Relaxed structures: K2Se

One point defect at a time was put into strained K2Se: K vacancy; Se-on-K antisite; Se vacancy. The perfect cell has 24 atoms. Its lattice was held, and the atoms relaxed.

K2Se (I4/mmm), under +1.5% of biaxial strain in the (001) plane, relaxed in PBEsol (VASP):
{"group": "I4/mmm", "cell": {"a": 5.468, "c": 7.541}, "sites": [["K", "4d", 0, 0.5, 0.25], ["Se", "2a", 0, 0, 0]]}

A neutral K vacancy in K2Se (I4/mmm), under +1.5% of biaxial strain in the (001) plane, 24-atom cell, spin-polarized, relaxed in PBEsol (VASP):
{"group": "I-4m2", "cell": {"a": 10.936, "c": 15.082}, "sites": [["K", "2b", 0, 0, 0.5], ["K", "2c", 0, 0.5, 0.25], ["K", "2d", 0, 0.5, 0.75], ["K", "4e", 0, 0, 0.2359], ["K", "4f", 0, 0.5, 0.0016], ["K", "8g", 0.2404, 0.2404, 0], ["K", "8h", 0.2493, 0.2507, 0.25], ["Se", "8i", 0, 0.2503, 0.3741], ["Se", "8i", 0, 0.2603, 0.8708]]}

A neutral Se-on-K antisite in K2Se (I4/mmm), under +1.5% of biaxial strain in the (001) plane, 24-atom cell, spin-polarized, relaxed in PBEsol (VASP):
24
Lattice="-5.468 5.468 7.5411 -5.468 -5.468 -7.5411 -5.468 -5.468 7.5411" pbc="T T T"
K -8.173 -5.64 -2.202
K -5.464 -2.853 -1.886
Se -5.812 -0.138 -0.107
Se -0.115 0.08 0.157
K -10.674 -7.919 1.901
K -8.097 -5.343 1.9
K -5.363 -2.61 1.901
Se -1.962 0.788 1.896
K -11.22 -2.605 2.042
K -8.272 -0.035 2.008
Se -2.672 2.637 3.643
Se -8.299 -2.738 3.842
Se -8.124 2.772 3.836
K -13.837 -5.619 5.67
K -11.068 -2.846 5.671
K -5.606 -2.71 5.687
K -8.253 -0.03 5.671
K -5.531 2.688 5.669
K -8.393 -5.42 6
Se -10.96 -0.077 7.5
Se -5.45 0.098 7.506
K -10.826 -2.996 9.3
K -8.257 -0.052 9.335
Se -8.359 2.408 11.451

A neutral Se vacancy in K2Se (I4/mmm), under +1.5% of biaxial strain in the (001) plane, 24-atom cell, relaxed in PBEsol (VASP):
{"group": "I4/mmm", "cell": {"a": 10.936, "c": 15.082}, "sites": [["K", "16n", 0, 0.2476, 0.3761], ["K", "16n", 0, 0.2583, 0.1289], ["Se", "2b", 0, 0, 0.5], ["Se", "4c", 0, 0.5, 0], ["Se", "8f", 0.25, 0.25, 0.25]]}
